Relaxed structures: CdSn2As2

In CdSn2As2, every Sn atom was replaced by Zn, Ge or Pb. Each began in the structure of CdSn2As2, and the atoms and the lattice relaxed within its symmetry.

CdSn2As2 (R-3m), relaxed in r2SCAN+rVV10 (our DFT code):
{"group": "R-3m", "cell": {"a": 4.044, "c": 25.657}, "sites": [["As", "6c", 0, 0, 0.3998], ["Cd", "3a", 0, 0, 0], ["Sn", "6c", 0, 0, 0.21]]}

CdSn2As2 (R-3m), relaxed in rVV10 (our DFT code):
{"group": "R-3m", "cell": {"a": 4.145, "c": 26.482}, "sites": [["As", "6c", 0, 0, 0.3995], ["Cd", "3a", 0, 0, 0], ["Sn", "6c", 0, 0, 0.2111]]}

CdSn2As2 (R-3m), relaxed in rev-vdW-DF2 (VASP):
{"group": "R-3m", "cell": {"a": 4.082, "c": 25.918}, "sites": [["As", "6c", 0, 0, 0.3994], ["Cd", "3a", 0, 0, 0], ["Sn", "6c", 0, 0, 0.2101]]}

CdSn2As2 (R-3m), relaxed in BEEF-vdW (VASP):
{"group": "R-3m", "cell": {"a": 4.139, "c": 26.783}, "sites": [["As", "6c", 0, 0, 0.4001], ["Cd", "3a", 0, 0, 0], ["Sn", "6c", 0, 0, 0.2117]]}

CdSn2As2 (R-3m), relaxed in r2SCAN+rVV10+SOC (our DFT code):
{"group": "R-3m", "cell": {"a": 4.044, "c": 25.637}, "sites": [["As", "6c", 0, 0, 0.3998], ["Cd", "3a", 0, 0, 0], ["Sn", "6c", 0, 0, 0.21]]}

CdZn2As2 (R-3m), unstable to distortion according to a learned potential, relaxed in rVV10 (our DFT code):
{"group": "R-3m", "cell": {"a": 4.127, "c": 22.615}, "sites": [["As", "6c", 0, 0, 0.4158], ["Cd", "3a", 0, 0, 0], ["Zn", "6c", 0, 0, 0.2188]]}

CdZn2As2 (R-3m), unstable to distortion according to a learned potential, relaxed in rev-vdW-DF2 (VASP):
{"group": "R-3m", "cell": {"a": 4.048, "c": 21.821}, "sites": [["As", "6c", 0, 0, 0.4153], ["Cd", "3a", 0, 0, 0], ["Zn", "6c", 0, 0, 0.2119]]}

CdZn2As2 (R-3m), unstable to distortion according to a learned potential, relaxed in r2SCAN+rVV10+SOC (our DFT code):
{"group": "R-3m", "cell": {"a": 4.044, "c": 22.615}, "sites": [["As", "6c", 0, 0, 0.4143], ["Cd", "3a", 0, 0, 0], ["Zn", "6c", 0, 0, 0.2266]]}

CdZn2As2 (R-3m), unstable to distortion according to a learned potential, relaxed in LDA (CP2K):
{"group": "R-3m", "cell": {"a": 3.877, "c": 21.591}, "sites": [["As", "6c", 0, 0, 0.4148], ["Cd", "3a", 0, 0, 0], ["Zn", "6c", 0, 0, 0.2026]]}

CdGe2As2 (R-3m), relaxed in rVV10 (our DFT code):
{"group": "R-3m", "cell": {"a": 3.915, "c": 25.629}, "sites": [["As", "6c", 0, 0, 0.4079], ["Cd", "3a", 0, 0, 0], ["Ge", "6c", 0, 0, 0.2069]]}

CdGe2As2 (R-3m), relaxed in rev-vdW-DF2 (VASP):
{"group": "R-3m", "cell": {"a": 3.863, "c": 24.942}, "sites": [["As", "6c", 0, 0, 0.4079], ["Cd", "3a", 0, 0, 0], ["Ge", "6c", 0, 0, 0.205]]}

CdGe2As2 (R-3m), relaxed in BEEF-vdW (VASP):
{"group": "R-3m", "cell": {"a": 3.895, "c": 25.883}, "sites": [["As", "6c", 0, 0, 0.4089], ["Cd", "3a", 0, 0, 0], ["Ge", "6c", 0, 0, 0.207]]}

CdGe2As2 (R-3m), relaxed in r2SCAN+rVV10+SOC (our DFT code):
{"group": "R-3m", "cell": {"a": 3.816, "c": 24.621}, "sites": [["As", "6c", 0, 0, 0.4085], ["Cd", "3a", 0, 0, 0], ["Ge", "6c", 0, 0, 0.205]]}

CdGe2As2 (R-3m), relaxed in LDA (CP2K):
{"group": "R-3m", "cell": {"a": 3.777, "c": 24.357}, "sites": [["As", "6c", 0, 0, 0.4084], ["Cd", "3a", 0, 0, 0], ["Ge", "6c", 0, 0, 0.2046]]}

CdPb2As2 (R-3m), relaxed in r2SCAN+rVV10 (our DFT code):
{"group": "R-3m", "cell": {"a": 4.133, "c": 26.752}, "sites": [["As", "6c", 0, 0, 0.3937], ["Cd", "3a", 0, 0, 0], ["Pb", "6c", 0, 0, 0.2152]]}

CdPb2As2 (R-3m), relaxed in rVV10 (our DFT code):
{"group": "R-3m", "cell": {"a": 4.234, "c": 27.214}, "sites": [["As", "6c", 0, 0, 0.3939], ["Cd", "3a", 0, 0, 0], ["Pb", "6c", 0, 0, 0.2147]]}

CdPb2As2 (R-3m), relaxed in rev-vdW-DF2 (VASP):
{"group": "R-3m", "cell": {"a": 4.176, "c": 26.737}, "sites": [["As", "6c", 0, 0, 0.3934], ["Cd", "3a", 0, 0, 0], ["Pb", "6c", 0, 0, 0.2143]]}

CdPb2As2 (R-3m), relaxed in r2SCAN+rVV10+SOC (our DFT code):
{"group": "R-3m", "cell": {"a": 4.131, "c": 26.675}, "sites": [["As", "6c", 0, 0, 0.3937], ["Cd", "3a", 0, 0, 0], ["Pb", "6c", 0, 0, 0.215]]}

CdPb2As2 (R-3m), relaxed in LDA (CP2K):
{"group": "R-3m", "cell": {"a": 4.069, "c": 26.009}, "sites": [["As", "6c", 0, 0, 0.3948], ["Cd", "3a", 0, 0, 0], ["Pb", "6c", 0, 0, 0.2137]]}

CdPb2As2 (R-3m), held on the lattice of CdSn2As2, relaxed in r2SCAN+rVV10 (our DFT code):
{"group": "R-3m", "cell": {"a": 4.044, "c": 25.658}, "sites": [["As", "6c", 0, 0, 0.3942], ["Cd", "3a", 0, 0, 0], ["Pb", "6c", 0, 0, 0.2126]]}

CdPb2As2 (R-3m), held on the lattice of CdSn2As2, relaxed in rVV10 (our DFT code):
{"group": "R-3m", "cell": {"a": 4.146, "c": 26.481}, "sites": [["As", "6c", 0, 0, 0.394], ["Cd", "3a", 0, 0, 0], ["Pb", "6c", 0, 0, 0.213]]}

CdPb2As2 (R-3m), held on the lattice of CdSn2As2, relaxed in rev-vdW-DF2 (VASP):
{"group": "R-3m", "cell": {"a": 4.082, "c": 25.915}, "sites": [["As", "6c", 0, 0, 0.3936], ["Cd", "3a", 0, 0, 0], ["Pb", "6c", 0, 0, 0.2124]]}

CdPb2As2 (R-3m), held on the lattice of CdSn2As2, relaxed in r2SCAN+rVV10+SOC (our DFT code):
{"group": "R-3m", "cell": {"a": 4.044, "c": 25.635}, "sites": [["As", "6c", 0, 0, 0.3941], ["Cd", "3a", 0, 0, 0], ["Pb", "6c", 0, 0, 0.2125]]}

CdPb2As2 (R-3m), held on the lattice of CdSn2As2, relaxed in LDA (CP2K):
{"group": "R-3m", "cell": {"a": 3.998, "c": 25.352}, "sites": [["As", "6c", 0, 0, 0.395], ["Cd", "3a", 0, 0, 0], ["Pb", "6c", 0, 0, 0.2121]]}
